Relaxed structures: GaP

Hydrostatic pressure was applied to GaP. The atoms and the lattice relaxed at each pressure.

GaP (F-43m), at 2 GPa, relaxed in LDA (GPAW):
{"group": "F-43m", "cell": {"a": 5.398}, "sites": [["Ga", "4a", 0, 0, 0], ["P", "4c", 0.25, 0.25, 0.25]]}

GaP (F-43m), at 2 GPa, relaxed in MS2 (GPAW):
{"group": "F-43m", "cell": {"a": 5.454}, "sites": [["Ga", "4a", 0, 0, 0], ["P", "4c", 0.25, 0.25, 0.25]]}

GaP (F-43m), at 2 GPa, relaxed in PBE (CP2K):
{"group": "F-43m", "cell": {"a": 5.472}, "sites": [["Ga", "4a", 0, 0, 0], ["P", "4c", 0.25, 0.25, 0.25]]}

GaP (F-43m), at 4 GPa, relaxed in PBEsol (VASP):
{"group": "F-43m", "cell": {"a": 5.359}, "sites": [["Ga", "4a", 0, 0, 0], ["P", "4c", 0.25, 0.25, 0.25]]}

GaP (F-43m), at 4 GPa, relaxed in LDA (GPAW):
{"group": "F-43m", "cell": {"a": 5.364}, "sites": [["Ga", "4a", 0, 0, 0], ["P", "4c", 0.25, 0.25, 0.25]]}

GaP (F-43m), at 4 GPa, relaxed in MS2 (GPAW):
{"group": "F-43m", "cell": {"a": 5.419}, "sites": [["Ga", "4a", 0, 0, 0], ["P", "4c", 0.25, 0.25, 0.25]]}

GaP (F-43m), at 4 GPa, relaxed in PBE (CP2K):
{"group": "F-43m", "cell": {"a": 5.432}, "sites": [["Ga", "4a", 0, 0, 0], ["P", "4c", 0.25, 0.25, 0.25]]}

GaP (F-43m), at 8 GPa, relaxed in PBEsol (VASP):
{"group": "F-43m", "cell": {"a": 5.294}, "sites": [["Ga", "4a", 0, 0, 0], ["P", "4c", 0.25, 0.25, 0.25]]}

GaP (F-43m), at 8 GPa, relaxed in LDA (GPAW):
{"group": "F-43m", "cell": {"a": 5.304}, "sites": [["Ga", "4a", 0, 0, 0], ["P", "4c", 0.25, 0.25, 0.25]]}

GaP (F-43m), at 8 GPa, relaxed in MS2 (GPAW):
{"group": "F-43m", "cell": {"a": 5.358}, "sites": [["Ga", "4a", 0, 0, 0], ["P", "4c", 0.25, 0.25, 0.25]]}

GaP (F-43m), at 8 GPa, relaxed in PBE (CP2K):
{"group": "F-43m", "cell": {"a": 5.362}, "sites": [["Ga", "4a", 0, 0, 0], ["P", "4c", 0.25, 0.25, 0.25]]}
